Relaxed structures: Ge4Si

Films of Ge4Si with (100) faces were cut to different thicknesses. Hydrogen caps every broken bond. Indices refer to the conventional cell of the ordered crystal (C2/m). On the cubic axes of the simpler crystal in which Si and Ge aren't told apart, (100) is of the type {211}. The in-plane lattice was held at the bulk's, and all atoms relaxed.

Ge4Si (C2/m), relaxed in PBEsol (GPAW):
{"group": "C2/m", "cell": {"a": 13.205, "b": 3.99, "c": 9.748, "beta": 119.58}, "sites": [["Ge", "4i", 0.0016, 0.5, 0.127], ["Ge", "4i", 0.1022, 0, 0.5296], ["Ge", "4i", 0.1042, 0, 0.2781], ["Ge", "4i", 0.1999, 0.5, 0.9229], ["Si", "4i", 0.1992, 0.5, 0.6755]]}

The (100) surface of Ge4Si (C2/m), 5.7 Å film, hydrogen-capped, relaxed in PBEsol (GPAW):
18
Lattice="9.7479 0 0 0 3.9895 0 0 0 20.3343" pbc="T T F"
H 8.021 0 6.504
H 1.738 1.227 7.125
H 1.738 2.763 7.125
H 4.772 1.995 7.559
Ge 1.185 0 7.893
Si 8.545 0 7.92
Ge 5.306 1.995 9.031
Ge 7.751 1.995 9.007
Ge 2.037 0 10.171
Ge 4.482 0 10.163
Ge 1.213 1.995 11.303
Ge 8.516 1.995 11.328
Ge 5.334 0 12.441
Si 7.722 0 12.415
H 1.746 1.995 12.775
H 4.781 1.227 13.209
H 4.781 2.763 13.209
H 8.246 0 13.831

The (100) surface of Ge4Si (C2/m), 11.5 Å film, hydrogen-capped, relaxed in PBEsol (GPAW):
28
Lattice="9.7479 0 0 0 3.9895 0 0 0 26.0768" pbc="T T F"
H 8.021 0 6.508
H 1.745 1.229 7.143
H 1.745 2.76 7.143
H 4.781 1.995 7.549
Ge 1.185 0 7.904
Si 8.546 0 7.924
Ge 5.305 1.995 9.027
Ge 7.751 1.995 9.012
Ge 2.029 0 10.193
Ge 4.479 0 10.161
Ge 8.512 1.995 11.346
Ge 1.227 1.995 11.368
Ge 5.313 0 12.464
Si 7.718 0 12.456
Si 2.06 1.995 13.621
Ge 4.465 1.995 13.613
Ge 1.267 0 14.731
Ge 8.551 0 14.709
Ge 5.299 1.995 15.916
Ge 7.749 1.995 15.884
Ge 2.027 0 17.065
Ge 4.473 0 17.05
Si 1.232 1.995 18.153
Ge 8.593 1.995 18.172
H 4.997 0 18.528
H 8.033 0.766 18.934
H 8.033 3.224 18.934
H 1.757 1.995 19.569

The (100) surface of Ge4Si (C2/m), 17.2 Å film, hydrogen-capped, relaxed in PBEsol (GPAW):
38
Lattice="9.7479 0 0 0 3.9895 0 0 0 31.8193" pbc="T T F"
H 8.029 0 6.506
H 1.751 1.229 7.148
H 1.751 2.76 7.148
H 4.782 1.995 7.552
Ge 1.189 0 7.908
Si 8.55 0 7.924
Ge 5.307 1.995 9.029
Ge 7.753 1.995 9.011
Ge 2.033 0 10.196
Ge 4.483 0 10.165
Ge 8.513 1.995 11.346
Ge 1.228 1.995 11.371
Ge 5.315 0 12.47
Si 7.72 0 12.457
Si 2.06 1.995 13.625
Ge 4.465 1.995 13.619
Ge 1.267 0 14.736
Ge 8.552 0 14.712
Ge 5.292 1.995 15.931
Ge 7.746 1.995 15.889
Ge 2.022 0 17.083
Ge 4.486 0 17.107
Si 1.229 1.995 18.194
Ge 8.573 1.995 18.2
Ge 7.722 0 19.349
Si 5.317 0 19.363
Ge 2.061 1.995 20.449
Ge 4.525 1.995 20.474
Ge 1.257 0 21.623
Ge 8.555 0 21.654
Ge 5.284 1.995 22.808
Ge 7.73 1.995 22.79
Ge 2.101 0 23.912
Si 4.488 0 23.895
H 8.256 1.995 24.267
H 1.539 1.229 24.671
H 1.539 2.76 24.671
H 5.009 0 25.313
